Relaxed structures: Ta5Al3

In Ta5Al3, one Al atom in 12 (next to 4 Al and 8 Ta) was replaced by Si or In. All runs used one cell of 32 atoms, in which the atoms and the lattice relaxed.

Ta5Al3 (Cmmm), relaxed in GAM (VASP):
{"group": "Cmmm", "cell": {"a": 8.513, "b": 8.736, "c": 3.655}, "sites": [["Al", "2b", 0, 0.5, 0], ["Al", "4j", 0, 0.2479, 0.5], ["Ta", "2a", 0, 0, 0], ["Ta", "4e", 0.25, 0.25, 0], ["Ta", "4h", 0.2401, 0.5, 0.5]]}

Ta5Al3 (Cmmm), relaxed in r2SCAN+rVV10 (our DFT code):
{"group": "Cmmm", "cell": {"a": 8.537, "b": 8.684, "c": 3.646}, "sites": [["Al", "2b", 0, 0.5, 0], ["Al", "4j", 0, 0.2484, 0.5], ["Ta", "2a", 0, 0, 0], ["Ta", "4e", 0.25, 0.25, 0], ["Ta", "4h", 0.2435, 0.5, 0.5]]}

Si substituting for Al (next to 4 Al and 8 Ta) in Ta5Al3 (Cmmm), 1 in 12, relaxed in r2SCAN (our DFT code):
{"group": "Immm", "cell": {"a": 8.494, "b": 8.735, "c": 14.598}, "sites": [["Al", "2d", 0, 0.5, 0], ["Al", "4j", 0, 0.5, 0.2485], ["Al", "8l", 0, 0.2455, 0.3736], ["Al", "8l", 0, 0.2483, 0.1238], ["Si", "2b", 0, 0.5, 0.5], ["Ta", "2a", 0, 0, 0], ["Ta", "2c", 0, 0, 0.5], ["Ta", "4i", 0, 0, 0.2473], ["Ta", "8k", 0.25, 0.25, 0.25], ["Ta", "8m", 0.2371, 0.5, 0.3772], ["Ta", "8m", 0.2439, 0.5, 0.1253], ["Ta", "8n", 0.2467, 0.2486, 0.5]]}

Si substituting for Al (next to 4 Al and 8 Ta) in Ta5Al3 (Cmmm), 1 in 12, relaxed in PBEsol (our DFT code):
{"group": "Immm", "cell": {"a": 8.487, "b": 8.693, "c": 14.468}, "sites": [["Al", "2d", 0, 0.5, 0], ["Al", "4j", 0, 0.5, 0.2485], ["Al", "8l", 0, 0.2465, 0.3738], ["Al", "8l", 0, 0.2486, 0.1238], ["Si", "2b", 0, 0.5, 0.5], ["Ta", "2a", 0, 0, 0], ["Ta", "2c", 0, 0, 0.5], ["Ta", "4i", 0, 0, 0.2474], ["Ta", "8k", 0.25, 0.25, 0.25], ["Ta", "8m", 0.2389, 0.5, 0.3771], ["Ta", "8m", 0.2454, 0.5, 0.1253], ["Ta", "8n", 0.2469, 0.2486, 0.5]]}

Si substituting for Al (next to 4 Al and 8 Ta) in Ta5Al3 (Cmmm), 1 in 12, relaxed in GAM (VASP):
{"group": "Immm", "cell": {"a": 8.455, "b": 8.753, "c": 14.57}, "sites": [["Al", "2d", 0, 0.5, 0], ["Al", "4j", 0, 0.5, 0.2485], ["Al", "8l", 0, 0.2477, 0.3744], ["Al", "8l", 0, 0.2484, 0.1237], ["Si", "2b", 0, 0.5, 0.5], ["Ta", "2a", 0, 0, 0], ["Ta", "2c", 0, 0, 0.5], ["Ta", "4i", 0, 0, 0.2478], ["Ta", "8k", 0.25, 0.25, 0.25], ["Ta", "8m", 0.2331, 0.5, 0.3771], ["Ta", "8m", 0.2406, 0.5, 0.1251], ["Ta", "8n", 0.2459, 0.2498, 0.5]]}

Si substituting for Al (next to 4 Al and 8 Ta) in Ta5Al3 (Cmmm), 1 in 12, relaxed in r2SCAN+rVV10 (our DFT code):
{"group": "Immm", "cell": {"a": 8.48, "b": 8.716, "c": 14.55}, "sites": [["Al", "2d", 0, 0.5, 0], ["Al", "4j", 0, 0.5, 0.2484], ["Al", "8l", 0, 0.2458, 0.3736], ["Al", "8l", 0, 0.2485, 0.1238], ["Si", "2b", 0, 0.5, 0.5], ["Ta", "2a", 0, 0, 0], ["Ta", "2c", 0, 0, 0.5], ["Ta", "4i", 0, 0, 0.2473], ["Ta", "8k", 0.25, 0.25, 0.25], ["Ta", "8m", 0.2372, 0.5, 0.3771], ["Ta", "8m", 0.244, 0.5, 0.1253], ["Ta", "8n", 0.2467, 0.2487, 0.5]]}

Si substituting for Al (next to 4 Al and 8 Ta) in Ta5Al3 (Cmmm), 1 in 12, relaxed in HSE06 (our DFT code):
{"group": "Immm", "cell": {"a": 8.449, "b": 8.751, "c": 14.68}, "sites": [["Al", "2d", 0, 0.5, 0], ["Al", "4j", 0, 0.5, 0.2486], ["Al", "8l", 0, 0.2425, 0.3735], ["Al", "8l", 0, 0.246, 0.1237], ["Si", "2b", 0, 0.5, 0.5], ["Ta", "2a", 0, 0, 0], ["Ta", "2c", 0, 0, 0.5], ["Ta", "4i", 0, 0, 0.2472], ["Ta", "8k", 0.25, 0.25, 0.25], ["Ta", "8m", 0.2346, 0.5, 0.3772], ["Ta", "8m", 0.2414, 0.5, 0.1253], ["Ta", "8n", 0.2463, 0.2486, 0.5]]}

In substituting for Al (next to 4 Al and 8 Ta) in Ta5Al3 (Cmmm), 1 in 12, relaxed in r2SCAN (our DFT code):
{"group": "Immm", "cell": {"a": 8.598, "b": 8.729, "c": 14.66}, "sites": [["Al", "2d", 0, 0.5, 0], ["Al", "4j", 0, 0.5, 0.251], ["Al", "8l", 0, 0.2444, 0.374], ["Al", "8l", 0, 0.249, 0.1259], ["In", "2b", 0, 0.5, 0.5], ["Ta", "2a", 0, 0, 0], ["Ta", "2c", 0, 0, 0.5], ["Ta", "4i", 0, 0, 0.2507], ["Ta", "8k", 0.25, 0.25, 0.25], ["Ta", "8m", 0.2437, 0.5, 0.1249], ["Ta", "8m", 0.25, 0, 0.1269], ["Ta", "8n", 0.2469, 0.2515, 0]]}

In substituting for Al (next to 4 Al and 8 Ta) in Ta5Al3 (Cmmm), 1 in 12, relaxed in PBEsol (our DFT code):
{"group": "Immm", "cell": {"a": 8.594, "b": 8.699, "c": 14.486}, "sites": [["Al", "2d", 0, 0.5, 0], ["Al", "4j", 0, 0.5, 0.251], ["Al", "8l", 0, 0.2448, 0.374], ["Al", "8l", 0, 0.2495, 0.1258], ["In", "2b", 0, 0.5, 0.5], ["Ta", "2a", 0, 0, 0], ["Ta", "2c", 0, 0, 0.5], ["Ta", "4i", 0, 0, 0.2506], ["Ta", "8k", 0.25, 0.25, 0.25], ["Ta", "8m", 0.2455, 0.5, 0.1249], ["Ta", "8m", 0.2487, 0, 0.1268], ["Ta", "8n", 0.2472, 0.2515, 0]]}

In substituting for Al (next to 4 Al and 8 Ta) in Ta5Al3 (Cmmm), 1 in 12, relaxed in GAM (VASP):
{"group": "Immm", "cell": {"a": 8.581, "b": 8.766, "c": 14.628}, "sites": [["Al", "2d", 0, 0.5, 0], ["Al", "4j", 0, 0.5, 0.2515], ["Al", "8l", 0, 0.2445, 0.3739], ["Al", "8l", 0, 0.2484, 0.126], ["In", "2b", 0, 0.5, 0.5], ["Ta", "2a", 0, 0, 0], ["Ta", "2c", 0, 0, 0.5], ["Ta", "4i", 0, 0, 0.251], ["Ta", "8k", 0.25, 0.25, 0.25], ["Ta", "8m", 0.2403, 0.5, 0.1251], ["Ta", "8m", 0.2478, 0.5, 0.3728], ["Ta", "8n", 0.2468, 0.2512, 0]]}

In substituting for Al (next to 4 Al and 8 Ta) in Ta5Al3 (Cmmm), 1 in 12, relaxed in r2SCAN+rVV10 (our DFT code):
{"group": "Immm", "cell": {"a": 8.584, "b": 8.713, "c": 14.602}, "sites": [["Al", "2d", 0, 0.5, 0], ["Al", "4j", 0, 0.5, 0.251], ["Al", "8l", 0, 0.2447, 0.374], ["Al", "8l", 0, 0.2492, 0.1258], ["In", "2b", 0, 0.5, 0.5], ["Ta", "2a", 0, 0, 0], ["Ta", "2c", 0, 0, 0.5], ["Ta", "4i", 0, 0, 0.2507], ["Ta", "8k", 0.25, 0.25, 0.25], ["Ta", "8m", 0.2438, 0.5, 0.1249], ["Ta", "8m", 0.2499, 0, 0.1269], ["Ta", "8n", 0.247, 0.2515, 0]]}

In substituting for Al (next to 4 Al and 8 Ta) in Ta5Al3 (Cmmm), 1 in 12, relaxed in HSE06 (our DFT code):
{"group": "Immm", "cell": {"a": 8.548, "b": 8.757, "c": 14.721}, "sites": [["Al", "2d", 0, 0.5, 0], ["Al", "4j", 0, 0.5, 0.2511], ["Al", "8l", 0, 0.2428, 0.3743], ["Al", "8l", 0, 0.2471, 0.126], ["In", "2b", 0, 0.5, 0.5], ["Ta", "2a", 0, 0, 0], ["Ta", "2c", 0, 0, 0.5], ["Ta", "4i", 0, 0, 0.2509], ["Ta", "8k", 0.25, 0.25, 0.25], ["Ta", "8m", 0.2423, 0.5, 0.1248], ["Ta", "8m", 0.2494, 0.5, 0.373], ["Ta", "8n", 0.2462, 0.2514, 0]]}
